Relaxed structures: HfZrO4

Shear strain was applied to HfZrO4 between [110] and [001]. The strain is the decrease of the right angle between them, in hundredths of a radian. Only the atoms relaxed in the strained cells.

HfZrO4 (P-4m2), +1.12% shear strain between [110] and [001], relaxed in PBE (ABINIT):
{"group": "C2", "cell": {"a": 5.104, "b": 5.104, "c": 5.27, "beta": 90.64}, "sites": [["Hf", "2a", 0, 0.9947, 0], ["O", "4c", 0.2475, 0.7515, 0.3055], ["O", "4c", 0.2481, 0.2502, 0.1909], ["Zr", "2b", 0, 0.5018, 0.5]]}

HfZrO4 (P-4m2), +2.25% shear strain between [110] and [001], relaxed in PBE (ABINIT):
{"group": "C2", "cell": {"a": 5.104, "b": 5.104, "c": 5.271, "beta": 91.29}, "sites": [["Hf", "2a", 0, 0.9897, 0], ["O", "4c", 0.2453, 0.753, 0.3058], ["O", "4c", 0.2463, 0.2504, 0.1907], ["Zr", "2b", 0, 0.5036, 0.5]]}

HfZrO4 (P-4m2), +3.38% shear strain between [110] and [001], relaxed in PBE (ABINIT):
{"group": "C2", "cell": {"a": 5.105, "b": 5.104, "c": 5.271, "beta": 91.94}, "sites": [["Hf", "2a", 0, 0.9859, 0], ["O", "4c", 0.2443, 0.7538, 0.3061], ["O", "4c", 0.2458, 0.2501, 0.1904], ["Zr", "2b", 0, 0.5063, 0.5]]}
